Computed properties of Cd2Zn8TeS5Se4 (Pm)

Cd2Zn8TeS5Se4 was modelled from CdZn4S3Se2 (R3m; itself made from ZnS by substitution) by replacing 16.7% of the S by Te in an ordered pattern.

How was it computed?
Structure relaxed by LDA in the program VASP. Also run on that structure: the hybrid HSE06@PBE (GPAW).

Computing times, on virtual CPUs of a shared server
Method | k-points | One run
LDA (VASP) | 5×3×1 | not given
r2SCAN (VASP) | 5×3×1 | not given
HSE06@PBE (GPAW) | 3×2×1 | 4.3 min on 4 CPUs
One run is the wall time to compute the 20-atom cell from scratch, at fixed geometry with those k-points, plus any analysis of its bands, orbitals and charges, which differs between methods.

Spin-orbit coupling is left out of the properties listed below, though the crystal holds Te. The formation energy's elemental references include the S8 molecule.

Where are the atoms?
The crystal is monoclinic (Pm). Its primitive cell in POSCAR format:
Cd2Zn8TeS5Se4
1.0
-1.9719 3.4155 0
-5.8956 -3.4038 0.0016
1.962 1.1328 16.1586
Te S Zn Se Cd
1 5 8 4 2
Direct
0 0.9187 0.7509
0.5 0.417 0.7568
0.5 0.0187 0.5308
0 0.5004 0.5338
0 0.7815 0.3497
0.5 0.283 0.3478
0.5 0.7472 0.8085
0 0.2902 0.8058
0 0.4593 0.3911
0.5 0.9652 0.3892
0 0.7367 0.2074
0.5 0.2354 0.2059
0.5 0.5031 0.0087
0 0.0037 0.0053
0.5 0.8177 0.9573
0 0.3234 0.9557
0.5 0.5536 0.1571
0 0.0525 0.1549
0 0.8582 0.5825
0.5 0.368 0.6009

What does the calculation predict?
Property | Method and value
Band gap (eV) | LDA gives 0.86, HSE06@PBE gives 1.98
Formation energy (eV/atom) | LDA gives −0.684
Volume per atom (Å³) | LDA gives 21.69

In LDA the gap is direct in this ordered cell; the conduction edge is mainly Zn s and S s. The machine-learned potential PET-OMat-S disagrees on the volume per atom, giving 23.61 Å³.

What is known of its stability?
At 0 K, the machine-learned potential PET-OMat-S finds no imaginary vibration in a supercell of 40 atoms.